Computed properties of BiGaTeO6 (P312)

The starting structure is a calculated one from the Open Quantum Materials Database.

Method
We optimised the atoms and lattice with plane-wave HSE06 in our DFT code, keeping the symmetry. We then ran the hybrid HSEsol+SOC (our DFT code) on the result. For comparison we relaxed it with r2SCAN (our DFT code).

Computing times, on virtual CPUs of a shared AMD EPYC server
Method | k-points | One run
HSE06 (our DFT code) | 6×6×6 | 1.8 min on 2 CPUs
HSE06 (VASP) | 3×3×3 | not given
r2SCAN (our DFT code) | 6×6×6 | 46 s on 1 CPU
TM (VASP) | 6×6×6 | not given
r2SCAN (our DFT code, second run) | 6×6×6 | 28 s on 1 CPU
HSEsol+SOC (our DFT code) | 3×3×3 | 2.5 min on 2 CPUs
One run is the wall time to compute the 9-atom cell from scratch, at fixed geometry with those k-points, plus any analysis of its bands, orbitals and charges, which differs between methods. Semilocal runs correct the energies, forces and stresses of HSE06 (VASP) and HSEsol+SOC (our DFT code) for a coarse k-mesh, and a single run's time leaves them out.

HSEsol is HSE06's screened hybrid on PBEsol in place of PBE.

Structure
The crystal is trigonal (P312). Its primitive cell in extended XYZ format, in Å:
9
Lattice="5.1533 0 0 -2.5767 4.4629 0 0 0 5.0147" pbc="T T T"
O 1.904 0.04 1.439
O 4.167 1.629 1.439
O 1.659 2.794 1.439
O 3.494 2.794 3.576
O 3.249 0.04 3.576
O 0.987 1.629 3.576
Ga 0 2.975 2.507
Te 2.577 1.488 2.507
Bi 0 0 0

Properties
Band gap (eV): HSE06 gives 3.67, r2SCAN gives 2.84, HSEsol+SOC gives 2.96
Formation energy (eV/atom): HSE06 gives −1.342, r2SCAN gives −1.487
Volume per atom (Å³): HSE06 gives 12.81, r2SCAN gives 12.85
Harmonic-mean electron mass (m_e): r2SCAN gives 0.499, HSEsol+SOC gives 0.577

In HSE06 the gap is indirect.

Experiment
The measured lattice constant a is 5.107 Å (Ding et al., 2018), while HSE06 gives 5.153 Å. The measured lattice constant c is 4.932 Å (Ding et al., 2018), while HSE06 gives 5.015 Å. The measured volume per atom is 12.38 Å³ (Ding et al., 2018), while HSE06 gives 12.81 Å³. The measured band gap is 3.49 eV at 298 K (quoted by Dudarev, 2023), while HSE06 gives 3.67 eV.

Stability
At 0 K, PBEsol in our DFT code finds no imaginary vibration at the zone centre.